CaScAg2Ge2 (P-3m1)

This crystal was built from CaScCu2Ge2 (P-3m1) by replacing Cu by Ag.

Structure relaxed by r2SCAN in the program VASP. Relaxed separately: PBEsol (GPAW) and the machine-learned potential MACE-MPA-0.

Computing times, on virtual CPUs of a shared Intel Xeon server
Method | k-points | One run
r2SCAN (VASP) | 11×11×6 | not given
PBEsol (GPAW) | 11×11×6 | 2.3 min on 2 CPUs
r2SCAN-L (VASP) | 11×11×6 | not given
MACE-MPA-0 | n/a | under 1 s on 1 CPU
One run is the wall time to compute the 6-atom cell from scratch, at fixed geometry with those k-points, plus any analysis of its bands, orbitals and charges, which differs between methods.

The density of states is a broadened average over interpolated bands, and can be 20% or more from the value at the Fermi level itself.

data_CaScAg2Ge2
_symmetry_space_group_name_H-M 'P-3m1'
_symmetry_Int_Tables_number 164
_cell_length_a 4.456
_cell_length_b 4.456
_cell_length_c 7.176
_cell_angle_alpha 90
_cell_angle_beta 90
_cell_angle_gamma 120
loop_
_atom_site_label
_atom_site_fract_x
_atom_site_fract_y
_atom_site_fract_z
Ca1 0 0 0
Sc1 0 0 0.5
Ag1 0.3333 0.6667 0.2937
Ge1 0.6667 0.3333 0.2829

Property | r2SCAN | PBEsol | MACE-MPA-0
Formation energy (eV/atom) | −0.503 | −0.521 | −0.481
Volume per atom (Å³) | 20.56 | 19.95 | 20.85
Bulk modulus (GPa) | n/a | n/a | 64
Density of states at E_F (states/eV per atom) | 0.40 | 0.39 | n/a

It has no band gap in r2SCAN, and the states at the Fermi level are mainly Ge p, Sc d and Ag d.

At 0 K, MACE-MPA-0 finds no imaginary vibration in a supercell of 24 atoms.